Computed properties of BaLaNiPO6 (Cm)

BaLaNiPO6 was built from BaLaNiBiO6 (Cm) by replacing Bi by P.

We optimised the atoms and lattice with plane-wave PBEsol in VASP, keeping the symmetry. We then ran the hybrid HSE06 (VASP) and GAM (VASP) on the result. For comparison we relaxed it with the machine-learned potential CHGNet 0.3.0.

Computing times, on virtual CPUs of a shared AMD EPYC server
Method | k-points | One run
PBEsol (VASP) | 6×6×6 | not given
GAM (VASP) | 6×6×6 | not given
HSE06 (VASP) | 3×3×3 | not given
CHGNet 0.3.0 | n/a | 1.2 s on 1 CPU
PBEsol+DMFT (w2dynamics) | 8×8×8 | 17 min on 8 CPUs
One run is the wall time to compute the 10-atom cell from scratch, at fixed geometry with those k-points, plus any analysis of its bands, orbitals and charges, which differs between methods. DMFT's k-points and times are for primitive cells, which can have fewer atoms, and one run covers its bands and all the iterations of its loop.

The formation energy's elemental references include orthorhombic P. GAM is a nonseparable gradient functional of the Minnesota family, made for molecules, including those with transition metals. GAM typically makes a semiconductor's gap 0.7 eV too narrow. The spins were started parallel, and another order may lie lower.

The crystal is monoclinic, Cm (No. 8), with a = 9.322 Å, b = 5.387 Å, c = 5.410 Å, β = 125.4°. Its sites are O 2a (0.477, 0, 0.018), 2a (0.022, 0, 0.506), 4b (0.235, 0.234, 0.959), 4b (0.265, 0.223, 0.534); Ni 2a (0.749, 0, 0.253); Ba 2a (0.000, 0, 0.003); La 2a (0.499, 0, 0.504); P 2a (0.249, 0, 0.752).

Property | Method and value
Band gap (eV) | PBEsol gives 0.36, HSE06 gives 3.95, GAM gives 0.26
Formation energy (eV/atom) | PBEsol gives −2.386
Spin moment per atom (μB) | PBEsol gives 0.20, HSE06 gives 0.20, GAM gives 0.20
Volume per atom (Å³) | PBEsol gives 11.08, CHGNet 0.3.0 gives 11.72

In PBEsol the valence edge is mainly Ni d and O p; the conduction edge is mainly Ni d. Dynamical mean-field theory (PBEsol+DMFT in w2dynamics; U = 8.9 eV and J = 0.93 eV on Ni d; a static U of 8 eV on O p and 2 eV on P p; no 4f states) describes the paramagnet at 600 K. Such results depend on U and J, and a gap is typically 0.6 eV off. The paramagnet is an insulator, whose states are 57% Ni d just below the gap and 79% just above. It has a gap of about 5.0 eV and unscreened d moments of up to 1.9 μB.

At 0 K, CHGNet 0.3.0 finds it unstable, with imaginary vibration at the zone centre (down to 55i cm⁻¹).